Relaxed structures: Fe4Ir7Ni

The amount of Zn in Fe4Ir7Ni was varied, by putting it in place of one Fe atom (site 2 of 2) in cells of 48 and 12 atoms. In each cell the atoms and the lattice relaxed.

Zn substituting for Fe (site 2 of 2) in Fe4Ir7Ni (P-3m1), 6.25% Zn, spin-polarized, relaxed in PBEsol:
{"group": "P3m1", "cell": {"a": 5.324, "c": 25.35}, "sites": [["Fe", "1a", 0, 0, 0.1633], ["Fe", "1c", "2/3", "1/3", 0.5833], ["Fe", "1c", "2/3", "1/3", 0.8364], ["Fe", "3d", 0.1666, 0.3331, 0.8363], ["Fe", "3d", 0.1671, 0.3342, 0.5836], ["Fe", "3d", 0.5004, 0.0009, 0.4168], ["Fe", "3d", 0.5007, 0.0014, 0.1633], ["Ir", "1a", 0, 0, 0.6645], ["Ir", "1a", 0, 0, 0.9176], ["Ir", "1b", "1/3", "2/3", 0.2452], ["Ir", "1b", "1/3", "2/3", 0.5], ["Ir", "1b", "1/3", "2/3", 0.7548], ["Ir", "1c", "2/3", "1/3", 0.0821], ["Ir", "1c", "2/3", "1/3", 0.3357], ["Ir", "3d", 0.1666, 0.3333, 0.0821], ["Ir", "3d", 0.168, 0.336, 0.3345], ["Ir", "3d", 0.3331, 0.1666, 0.2447], ["Ir", "3d", 0.3333, 0.1667, 0.755], ["Ir", "3d", 0.3366, 0.1683, 0.5015], ["Ir", "3d", 0.5, 0.0001, 0.9176], ["Ir", "3d", 0.5, 0.0001, 0.6645], ["Ni", "1b", "1/3", "2/3", 0.9999], ["Ni", "3d", 0.3332, 0.1666, 0.9999], ["Zn", "1a", 0, 0, 0.4178]]}

Zn substituting for Fe (site 2 of 2) in Fe4Ir7Ni (P-3m1), 25% Zn, spin-polarized, relaxed in PBEsol:
12
Lattice="2.6735 0 0 -1.3368 2.3153 0 0 0 25.3444" pbc="T T T"
Ir 1.337 0.772 2.066
Fe 0 1.544 4.114
Ir 0 0 6.178
Ir 1.337 0.772 8.421
Zn 0 1.544 10.578
Ir 0 0 12.772
Fe 1.337 0.772 14.81
Ir 0 1.544 16.865
Ir 0 0 19.147
Fe 1.337 0.772 21.203
Ir 0 1.544 23.253
Ni 0 0 25.332
